Relaxed structures: Be4Se3O

In Be4Se3O, every Se atom was replaced by S or Te. Each began in the structure of Be4Se3O, and the atoms and the lattice relaxed within its symmetry.

Be4Se3O (P-43m), relaxed in r2SCAN-L (VASP):
{"group": "P-43m", "cell": {"a": 4.839}, "sites": [["Be", "4e", 0.2865, 0.2865, 0.7135], ["O", "1b", 0.5, 0.5, 0.5], ["Se", "3d", 0, 0, 0.5]]}

Be4Se3O (P-43m), relaxed in HSE06 (our DFT code):
{"group": "P-43m", "cell": {"a": 4.818}, "sites": [["Be", "4e", 0.2874, 0.2874, 0.7126], ["O", "1b", 0.5, 0.5, 0.5], ["Se", "3d", 0, 0, 0.5]]}

Be4Se3O (P-43m), relaxed in N12-SX (VASP):
{"group": "P-43m", "cell": {"a": 4.818}, "sites": [["Be", "4e", 0.288, 0.288, 0.712], ["O", "1b", 0.5, 0.5, 0.5], ["Se", "3d", 0, 0, 0.5]]}

Be4S3O (P-43m), relaxed in LDA (VASP):
{"group": "P-43m", "cell": {"a": 4.552}, "sites": [["Be", "4e", 0.2802, 0.2802, 0.7198], ["O", "1b", 0.5, 0.5, 0.5], ["S", "3d", 0, 0, 0.5]]}

Be4S3O (P-43m), relaxed in r2SCAN-L (VASP):
{"group": "P-43m", "cell": {"a": 4.606}, "sites": [["Be", "4e", 0.2787, 0.2787, 0.7213], ["O", "1b", 0.5, 0.5, 0.5], ["S", "3d", 0, 0, 0.5]]}

Be4S3O (P-43m), relaxed in N12-SX (VASP):
{"group": "P-43m", "cell": {"a": 4.592}, "sites": [["Be", "4e", 0.2801, 0.2801, 0.7199], ["O", "1b", 0.5, 0.5, 0.5], ["S", "3d", 0, 0, 0.5]]}

Be4Te3O (P-43m), relaxed in LDA (VASP):
{"group": "P-43m", "cell": {"a": 5.136}, "sites": [["Be", "4e", 0.3015, 0.3015, 0.6985], ["O", "1b", 0.5, 0.5, 0.5], ["Te", "3d", 0, 0, 0.5]]}

Be4Te3O (P-43m), relaxed in r2SCAN+D4 (our DFT code):
{"group": "P-43m", "cell": {"a": 5.196}, "sites": [["Be", "4e", 0.3, 0.3, 0.7], ["O", "1b", 0.5, 0.5, 0.5], ["Te", "3d", 0, 0, 0.5]]}

Be4Te3O (P-43m), relaxed in r2SCAN-L (VASP):
{"group": "P-43m", "cell": {"a": 5.215}, "sites": [["Be", "4e", 0.2992, 0.2992, 0.7008], ["O", "1b", 0.5, 0.5, 0.5], ["Te", "3d", 0, 0, 0.5]]}

Be4Te3O (P-43m), relaxed in HSE06 (our DFT code):
{"group": "P-43m", "cell": {"a": 5.187}, "sites": [["Be", "4e", 0.3004, 0.3004, 0.6996], ["O", "1b", 0.5, 0.5, 0.5], ["Te", "3d", 0, 0, 0.5]]}

Be4Te3O (P-43m), relaxed in N12-SX (VASP):
{"group": "P-43m", "cell": {"a": 5.187}, "sites": [["Be", "4e", 0.3016, 0.3016, 0.6984], ["O", "1b", 0.5, 0.5, 0.5], ["Te", "3d", 0, 0, 0.5]]}

Be4S3O (P-43m), held on the lattice of Be4Se3O, relaxed in r2SCAN (our DFT code):
{"group": "P-43m", "cell": {"a": 4.834}, "sites": [["Be", "4e", 0.2774, 0.2774, 0.7226], ["O", "1b", 0.5, 0.5, 0.5], ["S", "3d", 0, 0, 0.5]]}

Be4S3O (P-43m), held on the lattice of Be4Se3O, relaxed in PBEsol (our DFT code):
{"group": "P-43m", "cell": {"a": 4.806}, "sites": [["Be", "4e", 0.278, 0.278, 0.722], ["O", "1b", 0.5, 0.5, 0.5], ["S", "3d", 0, 0, 0.5]]}

Be4S3O (P-43m), held on the lattice of Be4Se3O, relaxed in LDA (VASP):
{"group": "P-43m", "cell": {"a": 4.772}, "sites": [["Be", "4e", 0.2785, 0.2785, 0.7215], ["O", "1b", 0.5, 0.5, 0.5], ["S", "3d", 0, 0, 0.5]]}

Be4S3O (P-43m), held on the lattice of Be4Se3O, relaxed in r2SCAN-L (VASP):
{"group": "P-43m", "cell": {"a": 4.839}, "sites": [["Be", "4e", 0.2767, 0.2767, 0.7233], ["O", "1b", 0.5, 0.5, 0.5], ["S", "3d", 0, 0, 0.5]]}

Be4S3O (P-43m), held on the lattice of Be4Se3O, relaxed in HSE06 (our DFT code):
{"group": "P-43m", "cell": {"a": 4.818}, "sites": [["Be", "4e", 0.2778, 0.2778, 0.7222], ["O", "1b", 0.5, 0.5, 0.5], ["S", "3d", 0, 0, 0.5]]}

Be4S3O (P-43m), held on the lattice of Be4Se3O, relaxed in N12-SX (VASP):
{"group": "P-43m", "cell": {"a": 4.818}, "sites": [["Be", "4e", 0.2779, 0.2779, 0.7221], ["O", "1b", 0.5, 0.5, 0.5], ["S", "3d", 0, 0, 0.5]]}
